Relaxed structures: K3TaNb2O9

Biaxial strain was applied to K3TaNb2O9 in the (001) plane. Positive strain is tensile. The atoms and the rest of the lattice relaxed, so that the only stress is the imposed one.

K3TaNb2O9 (Cmmm), -0.8% biaxial strain in the (001) plane, relaxed in PBEsol (VASP):
{"group": "Cmmm", "cell": {"a": 5.594, "b": 16.782, "c": 3.999}, "sites": [["K", "2b", 0, 0.5, 0], ["K", "4i", 0, 0.1671, 0], ["Nb", "4j", 0, 0.3333, 0.5], ["O", "2a", 0, 0, 0], ["O", "4f", 0.25, 0.25, 0.5], ["O", "4i", 0, 0.3332, 0], ["O", "8q", 0.2497, 0.4166, 0.5], ["Ta", "2d", 0, 0, 0.5]]}

K3TaNb2O9 (Cmmm), +0.8% biaxial strain in the (001) plane, relaxed in PBEsol (VASP):
{"group": "Cmmm", "cell": {"a": 5.684, "b": 17.053, "c": 3.977}, "sites": [["K", "2b", 0, 0.5, 0], ["K", "4i", 0, 0.1672, 0], ["Nb", "4j", 0, 0.3334, 0.5], ["O", "2a", 0, 0, 0], ["O", "4f", 0.25, 0.25, 0.5], ["O", "4i", 0, 0.3332, 0], ["O", "8q", 0.2499, 0.4166, 0.5], ["Ta", "2d", 0, 0, 0.5]]}

K3TaNb2O9 (Cmmm), +1.6% biaxial strain in the (001) plane, relaxed in PBEsol (VASP):
{"group": "Cmmm", "cell": {"a": 5.729, "b": 17.189, "c": 3.965}, "sites": [["K", "2b", 0, 0.5, 0], ["K", "4i", 0, 0.1672, 0], ["Nb", "4j", 0, 0.3334, 0.5], ["O", "2a", 0, 0, 0], ["O", "4f", 0.25, 0.25, 0.5], ["O", "4i", 0, 0.3332, 0], ["O", "8q", 0.25, 0.4167, 0.5], ["Ta", "2d", 0, 0, 0.5]]}

K3TaNb2O9 (Cmmm), +1.6% biaxial strain in the (001) plane, other dimensions held, relaxed in PBEsol (VASP):
{"group": "Cmmm", "cell": {"a": 5.729, "b": 17.189, "c": 3.987}, "sites": [["K", "2b", 0, 0.5, 0], ["K", "4i", 0, 0.1672, 0], ["Nb", "4j", 0, 0.3334, 0.5], ["O", "2a", 0, 0, 0], ["O", "4f", 0.25, 0.25, 0.5], ["O", "4i", 0, 0.3332, 0], ["O", "8q", 0.25, 0.0833, 0.5], ["Ta", "2d", 0, 0, 0.5]]}
